Relaxed structures: NaFeSn2O6

Biaxial strain was applied to NaFeSn2O6 in the (001) plane. Positive strain is tensile. Indices refer to the conventional cell of the ordered crystal (C2/c). The atoms and the rest of the lattice relaxed, so that the only stress is the imposed one.

NaFeSn2O6 (C2/c), spin-polarized, not the ground state, relaxed in PBEsol (VASP):
{"group": "C2/c", "cell": {"a": 11.518, "b": 8.971, "c": 5.794, "beta": 111.72}, "sites": [["Fe", "4e", 0, 0.0765, 0.25], ["Na", "4e", 0, 0.2989, 0.75], ["O", "8f", 0.0843, 0.0884, 0.6353], ["O", "8f", 0.1542, 0.4549, 0.9802], ["O", "8f", 0.1556, 0.1957, 0.2972], ["Sn", "8f", 0.2374, 0.3981, 0.3382]]}

NaFeSn2O6 (C2/c), -1.6% biaxial strain in the (001) plane, spin-polarized, not the ground state, relaxed in r2SCAN (VASP):
{"group": "C2/c", "cell": {"a": 11.329, "b": 8.841, "c": 5.852, "beta": 111.31}, "sites": [["Fe", "4e", 0, 0.075, 0.25], ["Na", "4e", 0, 0.3022, 0.75], ["O", "8f", 0.0839, 0.0924, 0.6331], ["O", "8f", 0.1511, 0.4575, 0.9847], ["O", "8f", 0.1588, 0.1922, 0.2957], ["Sn", "8f", 0.2353, 0.3989, 0.3361]]}

NaFeSn2O6 (C2/c), -1.6% biaxial strain in the (001) plane, spin-polarized, not the ground state, relaxed in PBEsol (VASP):
{"group": "C2/c", "cell": {"a": 11.334, "b": 8.827, "c": 5.864, "beta": 110.96}, "sites": [["Fe", "4e", 0, 0.0765, 0.25], ["Na", "4e", 0, 0.3025, 0.75], ["O", "8f", 0.0828, 0.0917, 0.6318], ["O", "8f", 0.1504, 0.4576, 0.9881], ["O", "8f", 0.1589, 0.1918, 0.296], ["Sn", "8f", 0.2364, 0.4, 0.3389]]}

NaFeSn2O6 (C2/c), -0.8% biaxial strain in the (001) plane, spin-polarized, not the ground state, relaxed in r2SCAN (VASP):
{"group": "C2/c", "cell": {"a": 11.421, "b": 8.913, "c": 5.815, "beta": 111.74}, "sites": [["Fe", "4e", 0, 0.075, 0.25], ["Na", "4e", 0, 0.2994, 0.75], ["O", "8f", 0.0848, 0.0906, 0.635], ["O", "8f", 0.1528, 0.456, 0.9802], ["O", "8f", 0.1572, 0.194, 0.2962], ["Sn", "8f", 0.2357, 0.398, 0.3355]]}

NaFeSn2O6 (C2/c), -0.8% biaxial strain in the (001) plane, spin-polarized, not the ground state, relaxed in PBEsol (VASP):
{"group": "C2/c", "cell": {"a": 11.426, "b": 8.899, "c": 5.83, "beta": 111.35}, "sites": [["Fe", "4e", 0, 0.0765, 0.25], ["Na", "4e", 0, 0.3006, 0.75], ["O", "8f", 0.0835, 0.09, 0.6336], ["O", "8f", 0.1524, 0.4562, 0.9841], ["O", "8f", 0.1572, 0.1938, 0.2967], ["Sn", "8f", 0.2369, 0.399, 0.3385]]}

NaFeSn2O6 (C2/c), +0.8% biaxial strain in the (001) plane, spin-polarized, not the ground state, relaxed in r2SCAN (VASP):
{"group": "C2/c", "cell": {"a": 11.605, "b": 9.057, "c": 5.738, "beta": 112.41}, "sites": [["Fe", "4e", 0, 0.0753, 0.75], ["Na", "4e", 0, 0.2958, 0.25], ["O", "8f", 0.0862, 0.0873, 0.1384], ["O", "8f", 0.1541, 0.1979, 0.7971], ["O", "8f", 0.1564, 0.4533, 0.4719], ["Sn", "8f", 0.2368, 0.3963, 0.8346]]}

NaFeSn2O6 (C2/c), +0.8% biaxial strain in the (001) plane, spin-polarized, not the ground state, relaxed in PBEsol (VASP):
{"group": "C2/c", "cell": {"a": 11.61, "b": 9.042, "c": 5.756, "beta": 112.07}, "sites": [["Fe", "4e", 0, 0.0764, 0.75], ["Na", "4e", 0, 0.2972, 0.25], ["O", "8f", 0.085, 0.0867, 0.1369], ["O", "8f", 0.154, 0.1976, 0.7977], ["O", "8f", 0.156, 0.4536, 0.4763], ["Sn", "8f", 0.2379, 0.3972, 0.8379]]}

NaFeSn2O6 (C2/c), +1.6% biaxial strain in the (001) plane, spin-polarized, not the ground state, relaxed in r2SCAN (VASP):
{"group": "C2/c", "cell": {"a": 11.697, "b": 9.128, "c": 5.698, "beta": 112.71}, "sites": [["Fe", "4e", 0, 0.0752, 0.25], ["Na", "4e", 0, 0.2951, 0.75], ["O", "8f", 0.0868, 0.0857, 0.6399], ["O", "8f", 0.1527, 0.1998, 0.2976], ["O", "8f", 0.1582, 0.4521, 0.9683], ["Sn", "8f", 0.2374, 0.3955, 0.3345]]}

NaFeSn2O6 (C2/c), +1.6% biaxial strain in the (001) plane, spin-polarized, not the ground state, relaxed in PBEsol (VASP):
{"group": "C2/c", "cell": {"a": 11.703, "b": 9.114, "c": 5.716, "beta": 112.4}, "sites": [["Fe", "4e", 0, 0.0764, 0.25], ["Na", "4e", 0, 0.2957, 0.75], ["O", "8f", 0.0858, 0.0851, 0.6386], ["O", "8f", 0.1525, 0.1997, 0.2983], ["O", "8f", 0.1577, 0.4522, 0.9721], ["Sn", "8f", 0.2384, 0.3965, 0.3376]]}

NaFeSn2O6 (C2/c), +1.6% biaxial strain in the (001) plane, other dimensions held, spin-polarized, not the ground state, relaxed in r2SCAN (VASP):
{"group": "C2/c", "cell": {"a": 11.697, "b": 9.128, "c": 5.79, "beta": 112.43}, "sites": [["Fe", "4e", 0, 0.0753, 0.75], ["Na", "4e", 0, 0.2961, 0.25], ["O", "8f", 0.0863, 0.085, 0.1368], ["O", "8f", 0.1529, 0.2005, 0.8011], ["O", "8f", 0.159, 0.4534, 0.4763], ["Sn", "8f", 0.2377, 0.3963, 0.8373]]}

NaFeSn2O6 (C2/c), +1.6% biaxial strain in the (001) plane, other dimensions held, spin-polarized, not the ground state, relaxed in PBEsol (VASP):
{"group": "C2/c", "cell": {"a": 11.703, "b": 9.114, "c": 5.807, "beta": 112.04}, "sites": [["Fe", "4e", 0, 0.0765, 0.25], ["Na", "4e", 0, 0.2972, 0.75], ["O", "8f", 0.0851, 0.0842, 0.6355], ["O", "8f", 0.1526, 0.2004, 0.3022], ["O", "8f", 0.1589, 0.4532, 0.9802], ["Sn", "8f", 0.2389, 0.3973, 0.3404]]}
